Relaxed structures from a DFT study of H on Sb's site in AlSb (F-43m)

They can include metastable forms and reference structures, such as a clean host or a free molecule. Learned potentials proposed many of the starting structures, and made any amorphous part.

A periodic cell (Al27HSb26, charge -1, atomic moments summing to 0.3 μB), relaxed in r2SCAN+rVV10:
54
Lattice="9.2372 0 -9.2372 0 9.2372 -9.2372 9.2372 9.2372 0" pbc="T T T"
Al 12.107 12.373 -18.18
H 9.708 10.409 -17.428
Sb 13.868 13.912 -16.899
Sb 16.87 16.9 -16.938
Al 10.116 11.698 -15.981
Al 9.244 6.199 -15.379
Al 12.043 9.595 -15.401
Al 15.403 12.359 -15.357
Al 6.197 9.268 -15.348
Al 12.336 15.424 -15.306
Sb 7.929 10.823 -14.04
Sb 10.742 13.734 -13.998
Sb 10.79 7.742 -13.841
Sb 13.839 10.826 -13.835
Sb 16.939 13.913 -13.818
Sb 13.859 17.013 -13.786
Al 6.232 12.27 -12.396
Al 9.283 15.347 -12.391
Al 9.234 3.103 -12.295
Al 6.154 6.209 -12.26
Al 9.205 9.246 -12.306
Al 12.329 12.417 -12.303
Al 3.071 9.304 -12.234
Sb 10.786 4.641 -10.754
Sb 13.843 7.708 -10.79
Sb 10.795 10.801 -10.793
Sb 16.842 10.801 -10.844
Sb 7.722 13.833 -10.823
Sb 7.674 7.75 -10.701
Sb 4.535 10.893 -10.656
Sb 13.853 13.922 -10.704
Sb 10.72 16.983 -10.75
Al 6.214 3.154 -9.198
Al 9.207 6.141 -9.204
Al 3.072 6.258 -9.186
Al 6.083 9.28 -9.187
Al 12.318 9.262 -9.224
Al 18.304 9.273 -9.25
Al 9.254 12.322 -9.233
Sb 10.799 7.691 -7.686
Sb 7.69 10.81 -7.677
Sb 13.898 10.79 -7.701
Sb 10.779 13.886 -7.687
Sb 7.941 4.426 -7.601
Sb 4.51 7.839 -7.581
Al 3.09 3.078 -6.17
Al 6.22 6.112 -6.239
Al 9.252 9.248 -6.166
Sb 4.666 4.608 -4.654
Sb 7.71 7.675 -4.655
Sb 10.775 10.8 -4.605
Al 3.107 6.147 -3.112
Al 6.13 9.214 -3.144
Al 6.153 6.13 -0.057

A periodic cell (Al27HSb26, charge -1, atomic moments summing to 0.3 μB), relaxed in r2SCAN+rVV10:
54
Lattice="9.2372 0 -9.2372 0 9.2372 -9.2372 9.2372 9.2372 0" pbc="T T T"
Al 15.334 15.331 -18.394
Al 11.66 11.444 -17.903
Sb 13.628 13.599 -17.029
Sb 17.074 17.034 -17.042
H 10.471 12.046 -16.476
Al 6.262 9.255 -15.46
Al 15.373 12.348 -15.431
Al 12.367 15.334 -15.43
Sb 10.881 7.759 -13.959
Sb 13.94 16.924 -13.959
Sb 7.76 10.839 -13.898
Sb 13.857 10.758 -13.905
Sb 16.985 13.855 -13.91
Sb 10.802 13.957 -13.753
Al 6.217 6.158 -12.374
Al 3.174 9.196 -12.371
Al 9.313 9.249 -12.398
Al 9.263 3.108 -12.296
Al 15.387 9.246 -12.295
Al 12.35 12.303 -12.335
Al 12.258 6.084 -12.236
Al 6.1 12.272 -12.234
Al 9.201 15.435 -12.232
Sb 7.802 7.677 -10.852
Sb 13.855 7.655 -10.763
Sb 17 10.747 -10.764
Sb 10.806 10.773 -10.783
Sb 13.916 13.849 -10.819
Sb 10.84 16.956 -10.798
Sb 7.665 13.837 -10.727
Sb 10.862 4.381 -10.568
Sb 4.502 10.724 -10.647
Al 9.279 6.1 -9.271
Al 6.228 9.2 -9.322
Al 15.432 12.293 -9.261
Al 12.362 15.378 -9.281
Al 12.326 9.213 -9.229
Al 0.383 9.505 -9.204
Al 9.257 12.3 -9.227
Sb 4.663 7.703 -7.76
Sb 7.635 4.686 -7.705
Sb 10.785 7.666 -7.693
Sb 7.697 10.76 -7.708
Sb 13.875 10.777 -7.71
Sb 10.808 13.867 -7.715
Al 3.068 9.428 -6.452
Al 9.294 3.303 -6.162
Al 0.033 6.216 -6.194
Al 9.255 9.233 -6.163
Al 12.32 12.303 -6.16
Al 6.109 6.183 -6.106
Sb 4.596 4.596 -4.572
Sb 7.696 7.712 -4.601
Sb 10.797 10.76 -4.606
